Relaxed structures: C

In pure C, one C atom in 32 was replaced by P or Sb. All runs used one cell of 32 atoms, in which the atoms and the lattice relaxed.

P substituting for C in C (Fd-3m), 1 in 32, relaxed in r2SCAN (VASP):
{"group": "I-43m", "cell": {"a": 7.236}, "sites": [["C", "6b", 0, 0, 0.5], ["C", "8c", 0.1367, 0.1367, 0.8633], ["C", "24g", 0.0013, 0.2535, 0.7465], ["C", "24g", 0.1231, 0.1231, 0.3761], ["P", "2a", 0, 0, 0]]}

P substituting for C in C (Fd-3m), 1 in 32, relaxed in PBEsol (GPAW):
{"group": "I-43m", "cell": {"a": 7.22}, "sites": [["C", "6b", 0, 0, 0.5], ["C", "8c", 0.1376, 0.1376, 0.8624], ["C", "24g", 0.0013, 0.2536, 0.7464], ["C", "24g", 0.123, 0.123, 0.376], ["P", "2a", 0, 0, 0]]}

P substituting for C in C (Fd-3m), 1 in 32, relaxed in PBEsol+D3(BJ) (VASP):
{"group": "I-43m", "cell": {"a": 7.2}, "sites": [["C", "6b", 0, 0, 0.5], ["C", "8c", 0.1375, 0.1375, 0.8625], ["C", "24g", 0.0012, 0.2535, 0.7465], ["C", "24g", 0.123, 0.123, 0.3759], ["P", "2a", 0, 0, 0]]}

Sb substituting for C in C (Fd-3m), 1 in 32, relaxed in r2SCAN (VASP):
{"group": "I-43m", "cell": {"a": 7.362}, "sites": [["C", "6b", 0, 0, 0.5], ["C", "8c", 0.1512, 0.1512, 0.8488], ["C", "24g", 0.0057, 0.257, 0.743], ["C", "24g", 0.1204, 0.1204, 0.3772], ["Sb", "2a", 0, 0, 0]]}

Sb substituting for C in C (Fd-3m), 1 in 32, relaxed in PBEsol (GPAW):
{"group": "I-43m", "cell": {"a": 7.335}, "sites": [["C", "6b", 0, 0, 0.5], ["C", "8c", 0.1513, 0.1513, 0.8487], ["C", "24g", 0.0052, 0.2569, 0.7431], ["C", "24g", 0.1206, 0.1206, 0.3769], ["Sb", "2a", 0, 0, 0]]}

Sb substituting for C in C (Fd-3m), 1 in 32, relaxed in PBEsol+D3(BJ) (VASP):
{"group": "I-43m", "cell": {"a": 7.319}, "sites": [["C", "6b", 0, 0, 0.5], ["C", "8c", 0.1524, 0.1524, 0.8476], ["C", "24g", 0.0052, 0.257, 0.743], ["C", "24g", 0.1204, 0.1204, 0.3768], ["Sb", "2a", 0, 0, 0]]}
